Relaxed structures: InAl5As6

In InAl5As6, one Al atom in 10 (site 4 of 5) was replaced by Si or Sn. All runs used one cell of 24 atoms, in which the atoms and the lattice relaxed.

InAl5As6 (P1), relaxed in r2SCAN (VASP):
24
Lattice="0.0021 4.0508 6.6663 -0.0019 4.0508 -6.6663 -10.5347 -2.0257 -0.0032" pbc="T T T"
As -2.341 4.052 -5.815
Al -5.813 2.025 -3.34
Al -9.401 4.05 -3.343
Al -2.347 4.051 -3.328
As -8.181 2.025 -2.649
As -1.19 2.025 -2.483
As -4.676 4.05 -2.481
As -1.19 6.076 -2.483
Al -4.631 0 -0.001
In -8.18 2.025 -0.027
Al -1.23 2.026 -0.006
Al -4.63 4.051 -0.001
In -8.18 6.076 -0.027
Al -1.23 6.077 -0.006
As -9.51 -0.001 0.886
As -5.716 2.025 0.863
As -9.51 4.05 0.886
As -2.339 4.052 0.852
As -5.715 6.076 0.863
Al -5.811 2.025 3.326
Al -9.399 4.05 3.323
Al -2.345 4.051 3.338
As -8.179 2.025 4.017
As -4.674 4.05 4.185

InAl5As6 (P1), relaxed in PBEsol (GPAW):
24
Lattice="0.0022 4.0546 6.6643 -0.0018 4.0546 -6.6644 -10.5325 -2.0278 -0.0031" pbc="T T T"
As -2.339 4.056 -5.813
Al -5.812 2.027 -3.338
Al -9.397 4.054 -3.338
Al -2.346 4.055 -3.327
As -8.179 2.026 -2.64
As -1.19 2.027 -2.485
As -4.676 4.054 -2.482
As -1.19 6.082 -2.485
Al -4.633 0 -0.002
In -8.179 2.026 -0.027
Al -1.229 2.028 -0.007
Al -4.632 4.055 -0.002
In -8.178 6.081 -0.027
Al -1.228 6.083 -0.007
As -9.498 -0.001 0.881
As -5.723 2.027 0.859
As -9.498 4.054 0.881
As -2.337 4.056 0.851
As -5.723 6.082 0.859
Al -5.81 2.027 3.326
Al -9.395 4.054 3.326
Al -2.344 4.055 3.337
As -8.177 2.026 4.024
As -4.674 4.054 4.182

Si substituting for Al (site 4 of 5) in InAl5As6 (P1), 1 in 10, relaxed in r2SCAN (VASP):
24
Lattice="0.0064 4.062 6.6374 0.0135 4.0859 -6.652 -10.4929 -2.0628 0.0093" pbc="T T T"
As -2.282 4.058 -5.796
Al -5.771 2.036 -3.337
Al -9.373 4.06 -3.346
Al -2.33 4.062 -3.301
As -8.145 2.033 -2.666
As -4.653 4.068 -2.476
As -1.186 6.106 -2.49
As -1.17 2.041 -2.422
Al -4.599 -0.01 -0.002
In -8.138 2.026 -0.047
Si -1.247 2.029 0.029
Al -4.595 4.062 -0.004
In -8.142 6.073 -0.038
Al -1.194 6.099 -0.026
As -2.287 4.085 0.848
As -5.659 6.108 0.846
As -9.51 -0.008 0.854
As -5.669 2.024 0.856
As -9.454 4.044 0.897
Al -5.78 2.016 3.313
Al -9.335 4.043 3.33
Al -2.328 4.068 3.347
As -8.151 1.995 3.989
As -4.658 4.058 4.163

Si substituting for Al (site 4 of 5) in InAl5As6 (P1), 1 in 10, relaxed in PBEsol (GPAW):
24
Lattice="0.0067 4.0671 6.6298 0.012 4.0969 -6.648 -10.4956 -2.0654 0.0088" pbc="T T T"
As -2.277 4.082 -5.796
Al -5.772 2.043 -3.337
Al -9.379 4.072 -3.341
Al -2.334 4.067 -3.295
As -8.149 2.041 -2.665
As -4.659 4.079 -2.48
As -1.194 6.118 -2.498
As -1.174 2.045 -2.41
In -8.148 2.041 -0.055
Al -4.601 -0.006 -0.008
Si -1.236 2.031 0.036
Al -4.597 4.065 -0.007
In -8.143 6.083 -0.037
Al -1.195 6.112 -0.035
As -9.492 -0.004 0.846
As -5.688 2.027 0.847
As -2.279 4.082 0.841
As -5.663 6.122 0.833
As -9.452 4.056 0.896
Al -5.786 2.018 3.31
Al -9.339 4.047 3.341
Al -2.328 4.076 3.344
As -8.155 1.996 3.994
As -4.662 4.064 4.148

Sn substituting for Al (site 4 of 5) in InAl5As6 (P1), 1 in 10, relaxed in r2SCAN (VASP):
24
Lattice="0.0024 4.0921 6.7134 0.0145 4.1042 -6.7207 -10.6032 -2.0711 0.0114" pbc="T T T"
As -2.434 3.899 -5.799
Al -5.842 2.041 -3.366
Al -9.42 4.087 -3.329
Al -2.376 4.072 -3.337
As -8.22 2.025 -2.665
As -1.154 2.05 -2.635
As -4.709 4.085 -2.486
As -1.19 6.142 -2.546
Al -1.194 6.133 -0.05
Al -4.706 -0.042 0.006
Sn -1.282 2.041 0.045
In -8.157 2.053 -0.037
Al -4.683 4.113 0.002
In -8.224 6.12 -0.039
As -5.691 2.044 0.888
As -9.541 4.068 0.862
As -2.434 4.282 0.921
As -5.776 6.129 0.876
As -9.415 0.013 0.959
Al -9.414 4.077 3.307
Al -5.837 2.033 3.362
Al -2.378 4.111 3.383
As -8.224 2.039 4.05
As -4.714 4.087 4.231

Sn substituting for Al (site 4 of 5) in InAl5As6 (P1), 1 in 10, relaxed in PBEsol (GPAW):
24
Lattice="0.008 4.0941 6.6952 0.0165 4.1179 -6.7097 -10.6047 -2.0849 0.0103" pbc="T T T"
As -2.423 3.912 -5.797
Al -5.84 2.046 -3.364
Al -9.418 4.089 -3.323
Al -2.377 4.08 -3.322
As -8.22 2.026 -2.661
As -1.159 2.055 -2.6
As -1.187 6.153 -2.562
As -4.713 4.092 -2.493
Al -1.173 6.14 -0.075
Al -4.71 -0.043 -0.005
In -8.156 2.054 -0.044
Al -4.682 4.114 -0.01
In -8.22 6.117 -0.042
Sn -1.277 2.038 0.063
As -9.408 0.008 0.941
As -5.7 2.044 0.876
As -9.527 4.066 0.862
As -2.417 4.283 0.903
As -5.772 6.14 0.858
Al -9.408 4.07 3.317
Al -5.839 2.031 3.351
Al -2.373 4.112 3.38
As -8.223 2.027 4.046
As -4.714 4.089 4.206
